Relaxed structures: Ge3N4

One point defect at a time was put into Ge3N4: N vacancy (site 2 of 4); N vacancy (site 4 of 4). The perfect cell has 28 atoms. Its lattice was held, and the atoms relaxed.

A neutral N vacancy (site 4 of 4) in Ge3N4 (P31c), 28-atom cell, spin-polarized, relaxed in r2SCAN (VASP):
{"group": "P3", "cell": {"a": 8.224, "c": 5.946}, "sites": [["Ge", "3d", 0.0796, 0.5796, 0.508], ["Ge", "3d", 0.166, 0.7529, 0.0083], ["Ge", "3d", 0.24, 0.0917, 0.3089], ["Ge", "3d", 0.4151, 0.1787, 0.8071], ["N", "1b", "1/3", "2/3", 0.0053], ["N", "1b", "1/3", "2/3", 0.5064], ["N", "1c", "2/3", "1/3", 0.8673], ["N", "3d", 0.0131, 0.6643, 0.259], ["N", "3d", 0.0147, 0.6663, 0.76], ["N", "3d", 0.2848, 0.0105, 0.0343], ["N", "3d", 0.3766, 0.0552, 0.535]]}

A neutral N vacancy (site 4 of 4) in Ge3N4 (P31c), 28-atom cell, spin-polarized, relaxed in PBE (VASP):
{"group": "P3", "cell": {"a": 8.298, "c": 6.001}, "sites": [["Ge", "3d", 0.082, 0.5114, 0.8065], ["Ge", "3d", 0.0865, 0.8331, 0.5082], ["Ge", "3d", 0.2535, 0.1677, 0.0082], ["Ge", "3d", 0.518, 0.0936, 0.3085], ["N", "1a", 0, 0, 0.005], ["N", "1a", 0, 0, 0.5069], ["N", "1b", "1/3", "2/3", 0.8664], ["N", "3d", 0.001, 0.6815, 0.7604], ["N", "3d", 0.002, 0.6816, 0.2594], ["N", "3d", 0.0416, 0.3867, 0.5351], ["N", "3d", 0.3915, 0.048, 0.0345]]}
